Orthorhombic GaInBN3 from first principles

GaInBN3 was derived from GaAlBN3 (Amm2; itself made from BN by substitution) by replacing Al by In.

Method
The geometry is from rVV10 (420 eV cutoff) under symmetry constraints. Single-point runs followed with the hybrid HSE06.

Computing times, on virtual CPUs of a shared Intel Xeon (Granite Rapids) server
Method | k-points | One run
rVV10 | 9×9×4 | 2.6 min on 1 CPU
r2SCAN+rVV10+SOC | 9×9×4 | 11 min on 2 CPUs
HSE06 | 5×5×2 | 3.3 min on 2 CPUs
One run is the wall time to compute the 12-atom cell from scratch, at fixed geometry with those k-points, plus any analysis of its bands, orbitals and charges, which differs between methods.

A machine-learned potential finds that this structure, once disturbed, distorts and gains at least 234 meV per atom. The geometry comes from the rVV10 functional, which tends to make lattice constants too large, by up to about 3%.

Structure
The crystal is orthorhombic (Amm2). Its primitive cell in fractional coordinates:
a, b, c = 2.997, 8.598, 6.205 Å; α, β, γ = 90°, 90°, 100.04°
B 0.3404 0.6807 0
B 0.7778 0.5556 0.5
N 0.4237 0.8474 0
N 0.5313 0.0627 0.5
N 0.1268 0.2535 0
N 0.238 0.476 0.5
N 0.8008 0.6016 0
N 0.861 0.722 0.5
In 0.0049 0.0098 0
In 0.1146 0.2292 0.5
Ga 0.4225 0.8451 0.5
Ga 0.6916 0.3831 0

In has 3 N at 2.03 to 2.09 Å; Ga has 3 N at 1.83 to 1.86 Å; B has 3 N at 1.41 to 1.64 Å.

Properties
Property | Method and value
Band gap (eV) | rVV10 gives 0.39, HSE06 gives 1.54
Formation energy (eV/atom) | rVV10 gives −0.003
Volume per atom (Å³) | rVV10 gives 13.12
Harmonic-mean electron mass (m_e) | rVV10 gives 0.184

In rVV10 the gap is direct; the valence edge is mainly N p; the conduction edge is mainly N s, In s and N p.